Computed properties of Sc6Cu4AlIn (I4/mmm)

This crystal was built from Sc3Cu2Al (P4/mmm) by replacing 50% of the Al by In in an ordered pattern.

We optimised the atoms and lattice with plane-wave r2SCAN in VASP, keeping the symmetry. For comparison we relaxed it with PBEsol (Quantum ESPRESSO) and the machine-learned potential PET-OMat-S.

Computing times, on virtual CPUs of a shared AMD EPYC server
Method | k-points | One run
r2SCAN (VASP) | 6×6×6 | not given
r2SCAN (GPAW) | 6×6×6 | 43 min on 8 CPUs
PBEsol (Quantum ESPRESSO) | 6×6×6 | not given
mTASK (VASP) | 6×6×6 | not given
HSE06 (VASP) | 4×4×4 | not given
PET-OMat-S | n/a | under 1 s on 1 CPU
One run is the wall time to compute the 12-atom cell from scratch, at fixed geometry with those k-points, plus any analysis of its bands, orbitals and charges, which differs between methods.

Formation energy (eV/atom): r2SCAN gives −0.360, PBEsol gives −0.344, PET-OMat-S gives −0.326
Volume per atom (Å³): r2SCAN gives 18.35, PBEsol gives 17.75, PET-OMat-S gives 18.51
Bulk modulus (GPa): PET-OMat-S gives 80

It has no band gap in r2SCAN.

At 0 K, PET-OMat-S finds no imaginary vibration in a supercell of 48 atoms. Its r2SCAN energy of mixing from Sc3Cu2Al and Sc3Cu2In in the P4/mmm structure is +7 meV/atom.

data_Sc6Cu4AlIn
_symmetry_space_group_name_H-M 'I4/mmm'
_symmetry_Int_Tables_number 139
_cell_length_a 4.639
_cell_length_b 4.639
_cell_length_c 20.468
_cell_angle_alpha 90
_cell_angle_beta 90
_cell_angle_gamma 90
loop_
_atom_site_label
_atom_site_fract_x
_atom_site_fract_y
_atom_site_fract_z
In1 0 0 0.5
Al1 0 0 0
Sc1 0 0.5 0.25
Sc2 0 0.5 0.0945
Cu1 0 0 0.3294
Cu2 0 0 0.1701